Relaxed structures: Pd3B

In Pd3B, one Pd atom in 24 (14-fold site) was replaced by Co, Ni or Au. All runs used one cell of 32 atoms, in which the atoms and the lattice relaxed.

Pd3B (Pnma), relaxed in r2SCAN:
{"group": "Pnma", "cell": {"a": 5.477, "b": 7.645, "c": 4.856}, "sites": [["B", "4c", 0.111, 0.75, 0.4341], ["Pd", "4c", 0.0395, 0.25, 0.1584], ["Pd", "8d", 0.1797, 0.0719, 0.675]]}

Pd3B (Pnma), relaxed in HSE06:
{"group": "Pnma", "cell": {"a": 5.46, "b": 7.676, "c": 4.831}, "sites": [["B", "4c", 0.11, 0.75, 0.4319], ["Pd", "4c", 0.0405, 0.25, 0.1602], ["Pd", "8d", 0.1794, 0.073, 0.676]]}

Co substituting for Pd (14-fold site) in Pd3B (Pnma), 1 in 24, spin-polarized, relaxed in r2SCAN:
32
Lattice="-5.4726 0 -4.8586 5.4673 0 -4.8526 0 -7.6047 0" pbc="T T T"
Co 0.183 -5.704 -8.959
Pd -0.973 -3.276 -8.136
Pd -0.973 -0.526 -8.136
B 0.606 -1.901 -7.595
B -0.616 -5.704 -6.987
Pd -2.949 -1.901 -6.517
Pd 2.525 -1.901 -6.523
Pd 0.972 -7.056 -6.449
Pd 0.972 -4.351 -6.449
Pd -1.762 -7.059 -5.705
Pd 3.726 -7.057 -5.696
Pd -1.762 -4.348 -5.705
Pd 3.726 -4.35 -5.696
Pd -0.208 -1.901 -5.619
B 2.121 -5.704 -5.183
B -3.355 -5.704 -5.15
B -2.125 -1.901 -4.543
B 3.344 -1.901 -4.544
Pd 0.211 -5.704 -4.089
Pd -3.727 -3.27 -4.005
Pd 1.756 -3.261 -4.002
Pd -3.727 -0.532 -4.005
Pd 1.756 -0.541 -4.002
Pd -0.982 -3.261 -3.277
Pd -0.982 -0.541 -3.277
Pd -2.551 -5.704 -3.192
Pd 2.975 -5.704 -3.213
B 0.606 -1.901 -2.744
B -0.612 -5.704 -2.119
Pd 0.974 -7.05 -1.551
Pd 0.974 -4.357 -1.551
Pd -0.206 -1.901 -0.761

Co substituting for Pd (14-fold site) in Pd3B (Pnma), 1 in 24, spin-polarized, relaxed in PBEsol:
32
Lattice="-5.444 0 -4.8354 5.4169 0 -4.8048 0 -7.5163 0" pbc="T T T"
Co 0.186 -5.637 -8.905
Pd -0.98 -3.256 -8.073
Pd -0.98 -0.503 -8.073
B 0.589 -1.879 -7.537
B -0.619 -5.637 -7.02
Pd -2.934 -1.879 -6.502
Pd 2.494 -1.879 -6.479
Pd 0.958 -6.981 -6.408
Pd 0.958 -4.293 -6.408
Pd -1.758 -6.975 -5.661
Pd -1.758 -4.3 -5.661
Pd 3.702 -6.979 -5.618
Pd 3.702 -4.295 -5.618
Pd -0.223 -1.879 -5.565
B -3.395 -5.637 -5.062
B 2.084 -5.637 -5.137
B -2.118 -1.879 -4.524
B 3.316 -1.879 -4.494
Pd 0.187 -5.637 -4.073
Pd -3.715 -3.244 -3.999
Pd 1.724 -3.233 -3.986
Pd -3.715 -0.514 -3.999
Pd 1.724 -0.525 -3.986
Pd 2.918 -5.637 -3.167
Pd -0.994 -3.232 -3.242
Pd -0.994 -0.526 -3.242
Pd -2.527 -5.637 -3.138
B 0.598 -1.879 -2.721
B -0.605 -5.637 -2.093
Pd 0.971 -6.981 -1.554
Pd 0.971 -4.294 -1.554
Pd -0.203 -1.879 -0.745

Co substituting for Pd (14-fold site) in Pd3B (Pnma), 1 in 24, spin-polarized, relaxed in HSE06:
32
Lattice="-5.4529 0 -4.8199 5.4652 0 -4.8337 0 -7.6489 0" pbc="T T T"
Co 0.219 -5.737 -8.883
Pd -0.959 -3.281 -8.09
Pd -0.959 -0.543 -8.09
B 0.613 -1.912 -7.566
B -0.605 -5.737 -6.896
Pd -2.939 -1.912 -6.462
Pd 2.527 -1.912 -6.481
Pd 0.978 -7.088 -6.409
Pd 0.978 -4.385 -6.409
Pd -1.746 -7.099 -5.671
Pd 3.719 -7.086 -5.679
Pd -1.746 -4.374 -5.671
Pd 3.719 -4.387 -5.679
Pd -0.198 -1.912 -5.595
B -3.308 -5.737 -5.159
B 2.132 -5.737 -5.16
B -2.111 -1.912 -4.504
B 3.334 -1.912 -4.511
Pd 0.224 -5.737 -4.056
Pd -3.709 -3.272 -3.973
Pd 1.763 -3.271 -3.976
Pd -3.709 -0.552 -3.973
Pd 1.763 -0.553 -3.976
Pd -0.971 -3.272 -3.259
Pd -0.971 -0.553 -3.259
Pd -2.546 -5.737 -3.193
Pd 2.982 -5.737 -3.197
B 0.601 -1.912 -2.741
B -0.608 -5.737 -2.098
Pd 0.973 -7.082 -1.54
Pd 0.973 -4.391 -1.54
Pd -0.215 -1.912 -0.766

Ni substituting for Pd (14-fold site) in Pd3B (Pnma), 1 in 24, relaxed in r2SCAN:
32
Lattice="-5.4753 0 -4.8618 5.4454 0 -4.8281 0 -7.6099 0" pbc="T T T"
Ni 0.197 -5.707 -8.93
Pd -0.987 -3.283 -8.127
Pd -0.987 -0.522 -8.127
B 0.584 -1.902 -7.587
B -0.611 -5.707 -7.058
Pd -2.96 -1.902 -6.516
Pd 2.497 -1.902 -6.492
Pd 0.956 -7.058 -6.432
Pd 0.956 -4.357 -6.432
Pd -1.771 -7.052 -5.703
Pd 3.71 -7.058 -5.664
Pd -1.771 -4.363 -5.703
Pd 3.71 -4.357 -5.664
Pd -0.233 -1.902 -5.611
B 2.097 -5.707 -5.17
B -3.408 -5.707 -5.104
B -2.137 -1.902 -4.538
B 3.326 -1.902 -4.509
Pd 0.199 -5.707 -4.072
Pd -3.727 -3.273 -4.009
Pd 1.737 -3.265 -3.989
Pd -3.727 -0.532 -4.009
Pd 1.737 -0.54 -3.989
Pd -0.994 -3.264 -3.271
Pd -0.994 -0.541 -3.271
Pd -2.548 -5.707 -3.179
Pd 2.957 -5.707 -3.2
B 0.596 -1.902 -2.741
B -0.609 -5.707 -2.097
Pd 0.97 -7.056 -1.541
Pd 0.97 -4.359 -1.541
Pd -0.212 -1.902 -0.765

Ni substituting for Pd (14-fold site) in Pd3B (Pnma), 1 in 24, relaxed in PBEsol:
32
Lattice="-5.4398 0 -4.834 5.4154 0 -4.8064 0 -7.5213 0" pbc="T T T"
Ni 0.192 -5.641 -8.9
Pd -0.982 -3.253 -8.071
Pd -0.982 -0.508 -8.071
B 0.59 -1.88 -7.54
B -0.611 -5.641 -7.015
Pd -2.932 -1.88 -6.498
Pd 2.492 -1.88 -6.478
Pd 0.959 -6.986 -6.409
Pd 0.959 -4.296 -6.409
Pd -1.752 -6.98 -5.66
Pd -1.752 -4.302 -5.66
Pd 3.698 -6.984 -5.624
Pd 3.698 -4.297 -5.624
Pd -0.223 -1.88 -5.565
B -3.385 -5.641 -5.078
B 2.087 -5.641 -5.137
B -2.12 -1.88 -4.518
B 3.314 -1.88 -4.493
Pd 0.193 -5.641 -4.072
Pd -3.71 -3.246 -3.999
Pd 1.724 -3.236 -3.983
Pd -3.71 -0.515 -3.999
Pd 1.724 -0.525 -3.983
Pd 2.93 -5.641 -3.167
Pd -0.991 -3.235 -3.241
Pd -0.991 -0.525 -3.241
Pd -2.536 -5.641 -3.146
B 0.599 -1.88 -2.719
B -0.611 -5.641 -2.099
Pd 0.971 -6.982 -1.55
Pd 0.971 -4.299 -1.55
Pd -0.205 -1.88 -0.743

Ni substituting for Pd (14-fold site) in Pd3B (Pnma), 1 in 24, relaxed in HSE06:
32
Lattice="-5.458 0 -4.8345 5.429 0 -4.8018 0 -7.6443 0" pbc="T T T"
Ni 0.204 -5.733 -8.872
Pd -0.986 -3.285 -8.085
Pd -0.986 -0.537 -8.085
B 0.576 -1.911 -7.56
B -0.602 -5.733 -7.016
Pd -2.957 -1.911 -6.469
Pd 0.951 -7.081 -6.392
Pd 0.951 -4.385 -6.392
Pd 2.483 -1.911 -6.448
Pd -1.766 -7.075 -5.674
Pd -1.766 -4.391 -5.674
Pd 3.693 -7.083 -5.641
Pd 3.693 -4.384 -5.641
Pd -0.238 -1.911 -5.59
B 2.096 -5.733 -5.153
B -3.388 -5.733 -5.087
B -2.133 -1.911 -4.501
B 3.31 -1.911 -4.475
Pd 0.206 -5.733 -4.037
Pd -3.711 -3.277 -3.981
Pd 1.734 -3.271 -3.962
Pd 1.734 -0.551 -3.962
Pd -3.711 -0.545 -3.981
Pd -0.987 -3.27 -3.257
Pd -0.987 -0.552 -3.257
Pd -2.537 -5.733 -3.172
Pd 2.958 -5.733 -3.189
B 0.589 -1.911 -2.736
B -0.6 -5.733 -2.07
Pd 0.966 -7.079 -1.526
Pd 0.966 -4.387 -1.526
Pd -0.218 -1.911 -0.768

Au substituting for Pd (14-fold site) in Pd3B (Pnma), 1 in 24, relaxed in r2SCAN:
32
Lattice="-5.4765 0 -4.861 5.4987 0 -4.8861 0 -7.6521 0" pbc="T T T"
Au 0.224 -5.739 -8.954
Pd -0.973 -3.266 -8.158
Pd -0.973 -0.56 -8.158
B 0.63 -1.913 -7.619
B -0.598 -5.739 -6.883
Pd 1.005 -7.109 -6.45
Pd 1.005 -4.37 -6.45
Pd -2.945 -1.913 -6.529
Pd 2.55 -1.913 -6.545
Pd 3.735 -7.1 -5.75
Pd 3.735 -4.378 -5.75
Pd -1.746 -7.119 -5.717
Pd -1.746 -4.359 -5.717
Pd -0.194 -1.913 -5.643
B -3.3 -5.739 -5.266
B 2.155 -5.739 -5.182
B -2.124 -1.913 -4.55
B 3.36 -1.913 -4.567
Pd 0.228 -5.739 -4.118
Pd -3.721 -3.268 -4.011
Pd 1.772 -3.274 -4.017
Pd -3.721 -0.558 -4.011
Pd 1.772 -0.552 -4.017
Pd -0.975 -3.274 -3.29
Pd -0.975 -0.552 -3.29
Pd -2.528 -5.739 -3.231
Pd 2.97 -5.739 -3.203
B 0.615 -1.913 -2.753
B -0.629 -5.739 -2.169
Pd 0.98 -7.099 -1.593
Pd 0.98 -4.379 -1.593
Pd -0.214 -1.913 -0.771

Au substituting for Pd (14-fold site) in Pd3B (Pnma), 1 in 24, relaxed in PBEsol:
32
Lattice="-5.4442 0 -4.8339 5.4632 0 -4.8553 0 -7.5648 0" pbc="T T T"
Au 0.212 -5.674 -8.922
Pd -0.975 -3.238 -8.096
Pd -0.975 -0.544 -8.096
B 0.628 -1.891 -7.569
B -0.603 -5.674 -6.857
Pd -2.924 -1.891 -6.509
Pd 2.537 -1.891 -6.524
Pd 1.001 -7.037 -6.426
Pd 1.001 -4.311 -6.426
Pd -1.732 -7.047 -5.67
Pd 3.714 -7.029 -5.701
Pd -1.732 -4.3 -5.67
Pd 3.714 -4.318 -5.701
Pd -0.189 -1.891 -5.591
B -3.285 -5.674 -5.223
B 2.133 -5.674 -5.146
B -2.105 -1.891 -4.532
B 3.343 -1.891 -4.546
Pd 0.22 -5.674 -4.109
Pd -3.703 -3.24 -4.001
Pd 1.755 -3.247 -4.006
Pd -3.703 -0.543 -4.001
Pd 1.755 -0.535 -4.006
Pd -0.975 -3.246 -3.257
Pd -0.975 -0.536 -3.257
Pd -2.52 -5.674 -3.193
Pd 2.945 -5.674 -3.164
B 0.616 -1.891 -2.731
B -0.627 -5.674 -2.156
Pd 0.98 -7.028 -1.595
Pd 0.98 -4.319 -1.595
Pd -0.208 -1.891 -0.748

Au substituting for Pd (14-fold site) in Pd3B (Pnma), 1 in 24, relaxed in HSE06:
32
Lattice="-5.4576 0 -4.8266 5.4875 0 -4.8603 0 -7.6869 0" pbc="T T T"
Au 0.229 -5.765 -8.892
Pd -0.961 -3.274 -8.113
Pd -0.961 -0.57 -8.113
B 0.629 -1.922 -7.584
B -0.58 -5.765 -6.804
Pd -2.934 -1.922 -6.477
Pd 2.545 -1.922 -6.498
Pd 1.006 -7.132 -6.41
Pd 1.006 -4.398 -6.41
Pd -1.736 -7.146 -5.685
Pd 3.727 -7.122 -5.721
Pd -1.736 -4.384 -5.685
Pd 3.727 -4.408 -5.721
Pd -0.191 -1.922 -5.618
B -3.272 -5.765 -5.26
B 2.161 -5.765 -5.158
B -2.123 -1.922 -4.507
B 3.345 -1.922 -4.527
Pd 0.234 -5.765 -4.086
Pd -3.708 -3.275 -3.979
Pd 1.77 -3.282 -3.989
Pd -3.708 -0.569 -3.979
Pd 1.77 -0.562 -3.989
Pd -0.969 -3.28 -3.273
Pd -0.969 -0.564 -3.273
Pd -2.517 -5.765 -3.222
Pd 2.968 -5.765 -3.192
B 0.61 -1.922 -2.748
B -0.624 -5.765 -2.146
Pd 0.977 -7.122 -1.577
Pd 0.977 -4.408 -1.577
Pd -0.216 -1.922 -0.776
